Relaxed structures: AgCuAl6

Biaxial strain was applied to AgCuAl6 in the (001) plane. Positive strain is tensile. The atoms and the rest of the lattice relaxed, so that the only stress is the imposed one.

AgCuAl6 (P4/mmm), -0.8% biaxial strain in the (001) plane, relaxed in LDA (VASP):
{"group": "P4/mmm", "cell": {"a": 5.519, "c": 3.969}, "sites": [["Ag", "1a", 0, 0, 0], ["Al", "2f", 0, 0.5, 0], ["Al", "4k", 0.257, 0.257, 0.5], ["Cu", "1c", 0.5, 0.5, 0]]}

AgCuAl6 (P4/mmm), +0.8% biaxial strain in the (001) plane, relaxed in LDA (VASP):
{"group": "P4/mmm", "cell": {"a": 5.608, "c": 3.915}, "sites": [["Ag", "1a", 0, 0, 0], ["Al", "2f", 0, 0.5, 0], ["Al", "4k", 0.258, 0.258, 0.5], ["Cu", "1c", 0.5, 0.5, 0]]}

AgCuAl6 (P4/mmm), +1.6% biaxial strain in the (001) plane, relaxed in LDA (VASP):
{"group": "P4/mmm", "cell": {"a": 5.652, "c": 3.89}, "sites": [["Ag", "1a", 0, 0, 0], ["Al", "2f", 0, 0.5, 0], ["Al", "4k", 0.2586, 0.2586, 0.5], ["Cu", "1c", 0.5, 0.5, 0]]}

AgCuAl6 (P4/mmm), +1.6% biaxial strain in the (001) plane, other dimensions held, relaxed in LDA (VASP):
{"group": "P4/mmm", "cell": {"a": 5.652, "c": 3.939}, "sites": [["Ag", "1a", 0, 0, 0], ["Al", "2f", 0, 0.5, 0], ["Al", "4k", 0.2582, 0.2582, 0.5], ["Cu", "1c", 0.5, 0.5, 0]]}
